Crystal record: Rb2Bi2Al2O7 (P-3m1)

Rb2Bi2Al2O7 was derived from Rb2Sb2Al2O7 (P-3m1) by replacing Sb by Bi.

Method
The geometry is from PBE (VASP, 520 eV cutoff) under symmetry constraints. Single-point runs followed with the hybrid PBE0@PBE (GPAW) and r2SCAN (VASP). Values from the machine-learned potential SevenNet-0 follow a separate relaxation.

Computing times, on virtual CPUs of a shared server
Method | k-points | One run
PBE (VASP) | 5×5×3 | not given
r2SCAN (VASP) | 5×5×3 | not given
PBE0@PBE (GPAW) | 3×3×2 | 4.5 min on 4 CPUs
SevenNet-0 | n/a | under 1 s on 1 CPU
One run is the wall time to compute the 13-atom cell from scratch, at fixed geometry with those k-points, plus any analysis of its bands, orbitals and charges, which differs between methods.

Spin-orbit coupling is left out of the properties listed below, though the crystal holds Bi.

Structure
{"space_group": "P-3m1 (No. 164)", "abc_angstrom": [5.854, 5.854, 8.581], "angles": [90, 90, 120], "sites": [["O", "6i", 0.1641, 0.3281, 0.2799], ["O", "1a", 0, 0, 0], ["Al", "2c", 0, 0, 0.204], ["Rb", "2d", 0.6667, 0.3333, 0.4117], ["Bi", "2d", 0.3333, 0.6667, 0.1432]]}

Al has 4 O at 1.75 to 1.79 Å; Bi has 3 O at 2.08 Å.

Properties
Property | Method and value
Band gap (eV) | PBE gives 3.17, PBE0@PBE gives 5.43, r2SCAN gives 3.59
Formation energy (eV/atom) | PBE gives −2.048, SevenNet-0 gives −2.063
Volume per atom (Å³) | PBE gives 19.59, SevenNet-0 gives 19.69
Bulk modulus (GPa) | SevenNet-0 gives 36
Harmonic-mean electron mass (m_e) | PBE gives 0.754

In PBE the gap is indirect; the valence edge is mainly O p; the conduction edge is mainly Bi p and O p.

Stability
At 0 K, SevenNet-0 finds no imaginary vibration in a supercell of 52 atoms.